Relaxed structures: Li2BaP2

In Li2BaP2, every Li atom was replaced by Na or Cd. Each began in the structure of Li2BaP2, and the atoms and the lattice relaxed within its symmetry.

Li2BaP2 (I4/mmm), relaxed in WC (GPAW):
{"group": "I4/mmm", "cell": {"a": 4.414, "c": 10.07}, "sites": [["Ba", "2a", 0, 0, 0], ["Li", "4d", 0, 0.5, 0.25], ["P", "4e", 0, 0, 0.3864]]}

Li2BaP2 (I4/mmm), relaxed in revTPSS (VASP):
{"group": "I4/mmm", "cell": {"a": 4.436, "c": 10.068}, "sites": [["Ba", "2a", 0, 0, 0], ["Li", "4d", 0, 0.5, 0.25], ["P", "4e", 0, 0, 0.3859]]}

Li2BaP2 (I4/mmm), relaxed in SCAN+rVV10 (VASP):
{"group": "I4/mmm", "cell": {"a": 4.433, "c": 10.008}, "sites": [["Ba", "2a", 0, 0, 0], ["Li", "4d", 0, 0.5, 0.25], ["P", "4e", 0, 0, 0.3859]]}

Li2BaP2 (I4/mmm), relaxed in vdW-DF-C09 (SIESTA):
{"group": "I4/mmm", "cell": {"a": 4.415, "c": 10.067}, "sites": [["Ba", "2a", 0, 0, 0], ["Li", "4d", 0, 0.5, 0.25], ["P", "4e", 0, 0, 0.3849]]}

Na2BaP2 (I4/mmm), relaxed in WC (GPAW):
{"group": "I4/mmm", "cell": {"a": 4.548, "c": 11.835}, "sites": [["Ba", "2a", 0, 0, 0], ["Na", "4d", 0, 0.5, 0.25], ["P", "4e", 0, 0, 0.4039]]}

Na2BaP2 (I4/mmm), relaxed in revTPSS (VASP):
{"group": "I4/mmm", "cell": {"a": 4.577, "c": 11.847}, "sites": [["Ba", "2a", 0, 0, 0], ["Na", "4d", 0, 0.5, 0.25], ["P", "4e", 0, 0, 0.4035]]}

Na2BaP2 (I4/mmm), relaxed in SCAN+rVV10 (VASP):
{"group": "I4/mmm", "cell": {"a": 4.575, "c": 11.651}, "sites": [["Ba", "2a", 0, 0, 0], ["Na", "4d", 0, 0.5, 0.25], ["P", "4e", 0, 0, 0.4023]]}

Na2BaP2 (I4/mmm), relaxed in vdW-DF-C09 (SIESTA):
{"group": "I4/mmm", "cell": {"a": 4.551, "c": 11.815}, "sites": [["Ba", "2a", 0, 0, 0], ["Na", "4d", 0, 0.5, 0.25], ["P", "4e", 0, 0, 0.4022]]}

Cd2BaP2 (I4/mmm), relaxed in WC (GPAW):
{"group": "I4/mmm", "cell": {"a": 4.223, "c": 13.376}, "sites": [["Ba", "2a", 0, 0, 0], ["Cd", "4d", 0, 0.5, 0.25], ["P", "4e", 0, 0, 0.374]]}

Cd2BaP2 (I4/mmm), relaxed in SCAN+rVV10 (VASP):
{"group": "I4/mmm", "cell": {"a": 4.241, "c": 13.62}, "sites": [["Ba", "2a", 0, 0, 0], ["Cd", "4d", 0, 0.5, 0.25], ["P", "4e", 0, 0, 0.3715]]}

Cd2BaP2 (I4/mmm), relaxed in vdW-DF-C09 (SIESTA):
{"group": "I4/mmm", "cell": {"a": 4.219, "c": 13.283}, "sites": [["Ba", "2a", 0, 0, 0], ["Cd", "4d", 0, 0.5, 0.25], ["P", "4e", 0, 0, 0.3768]]}
